Relaxed structures: MnCoSe2

In MnCoSe2, every Co atom was replaced by Fe, Ni, Cu or Zn. Each began in the structure of MnCoSe2, and the atoms and the lattice relaxed within its symmetry.

MnCoSe2 (P-4m2), spin-polarized, relaxed in optB86b-vdW (VASP) (doubtful):
{"group": "P-4m2", "cell": {"a": 3.695, "c": 5.513}, "sites": [["Co", "1a", 0, 0, 0], ["Mn", "1b", 0.5, 0.5, 0], ["Se", "2g", 0, 0.5, 0.2623]]}

MnCoSe2 (P-4m2), spin-polarized, relaxed in SCAN+rVV10 (VASP) (doubtful):
{"group": "P-4m2", "cell": {"a": 4.019, "c": 5.52}, "sites": [["Co", "1a", 0, 0, 0], ["Mn", "1b", 0.5, 0.5, 0], ["Se", "2g", 0, 0.5, 0.2676]]}

MnNiSe2 (P-4m2), spin-polarized, relaxed in r2SCAN+rVV10 (our DFT code) (doubtful):
{"group": "P-4m2", "cell": {"a": 3.989, "c": 5.223}, "sites": [["Mn", "1b", 0.5, 0.5, 0], ["Ni", "1a", 0, 0, 0], ["Se", "2g", 0, 0.5, 0.2618]]}

MnNiSe2 (P-4m2), spin-polarized, relaxed in SCAN+rVV10 (VASP) (doubtful):
{"group": "P-4m2", "cell": {"a": 3.939, "c": 5.275}, "sites": [["Mn", "1b", 0.5, 0.5, 0], ["Ni", "1a", 0, 0, 0], ["Se", "2g", 0, 0.5, 0.2615]]}

MnCuSe2 (P-4m2), spin-polarized, relaxed in r2SCAN+rVV10 (our DFT code):
{"group": "P-4m2", "cell": {"a": 3.956, "c": 5.392}, "sites": [["Cu", "1a", 0, 0, 0], ["Mn", "1b", 0.5, 0.5, 0], ["Se", "2g", 0, 0.5, 0.2709]]}

MnCuSe2 (P-4m2), spin-polarized, relaxed in SCAN+rVV10 (VASP):
{"group": "P-4m2", "cell": {"a": 3.929, "c": 5.448}, "sites": [["Cu", "1a", 0, 0, 0], ["Mn", "1b", 0.5, 0.5, 0], ["Se", "2g", 0, 0.5, 0.2693]]}

MnZnSe2 (P-4m2), spin-polarized, not the ground state, relaxed in optB86b-vdW (VASP):
{"group": "P-4m2", "cell": {"a": 4.167, "c": 5.267}, "sites": [["Mn", "1b", 0.5, 0.5, 0], ["Se", "2g", 0, 0.5, 0.2783], ["Zn", "1a", 0, 0, 0]]}

MnZnSe2 (P-4m2), spin-polarized, not the ground state, relaxed in r2SCAN+rVV10 (our DFT code):
{"group": "P-4m2", "cell": {"a": 4.21, "c": 5.206}, "sites": [["Mn", "1b", 0.5, 0.5, 0], ["Se", "2g", 0, 0.5, 0.2726], ["Zn", "1a", 0, 0, 0]]}

MnZnSe2 (P-4m2), spin-polarized, not the ground state, relaxed in SCAN+rVV10 (VASP):
{"group": "P-4m2", "cell": {"a": 4.173, "c": 5.324}, "sites": [["Mn", "1b", 0.5, 0.5, 0], ["Se", "2g", 0, 0.5, 0.27], ["Zn", "1a", 0, 0, 0]]}

MnZnSe2 (P-4m2), spin-polarized, not the ground state, relaxed in LDA (CP2K):
{"group": "P-4m2", "cell": {"a": 4.053, "c": 5.288}, "sites": [["Mn", "1b", 0.5, 0.5, 0], ["Se", "2g", 0, 0.5, 0.2767], ["Zn", "1a", 0, 0, 0]]}
